Orthorhombic MnPdNi5 from first principles

MnPdNi5 was modelled from CoPdNi5 (Imm2; itself made from Ni by substitution) by replacing Co by Mn.

How was it computed?
The geometry is from PBEsol (VASP, 500 eV cutoff) under symmetry constraints. Single-point runs followed with r2SCAN (VASP). Values from the machine-learned potential PET-OMat-S follow a separate relaxation.

Computing times, on virtual CPUs of a shared Intel Xeon server
Method | k-points | One run
PBEsol (VASP) | 14×14×14 | 4 min on 16 CPUs
r2SCAN (VASP) | 14×14×14 | 12 min on 16 CPUs
PET-OMat-S | n/a | under 1 s on 1 CPU
One run is the wall time to compute the 7-atom cell from scratch, at fixed geometry with those k-points, plus any analysis of its bands, orbitals and charges, which differs between methods.

The formation energy's elemental references include antiferromagnetic fcc Mn. The density of states is a broadened average over interpolated bands, and can be 20% or more from the value at the Fermi level itself. Bulk MnPdNi5 was computed with parallel spins. At its relaxed geometry under PBEsol, the lower of two antiparallel starts ends within 15 meV per magnetic atom, so the true order is left open.

Where are the atoms?
The crystal is orthorhombic (Imm2). Its primitive cell in extended XYZ format, in Å:
7
Lattice="-2.5842 0 0 0 3.4433 0 1.2921 -1.7217 -8.9732" pbc="T T T"
Mn -1.292 1.722 -3.704
Ni 0 0 -0.027
Ni -1.292 1.722 -1.23
Ni 0 0 -2.435
Ni -1.292 1.722 -6.593
Ni 0 0 -7.764
Pd 0 0 -5.167

What does the calculation predict?
Property | PBEsol | PET-OMat-S | r2SCAN
Formation energy (eV/atom) | 0.014 | −0.022 | n/a
Spin moment per atom (μB) | 0.98 | n/a | 1.09
Volume per atom (Å³) | 11.41 | 11.45 | n/a
Bulk modulus (GPa) | n/a | 225 | n/a
Density of states at E_F (states/eV per atom) | 1.35 | n/a | 0.86

It has no band gap in PBEsol, and the states at the Fermi level are mainly Ni d.

What is known of its stability?
At 0 K, PET-OMat-S finds no imaginary vibration in a supercell of 56 atoms.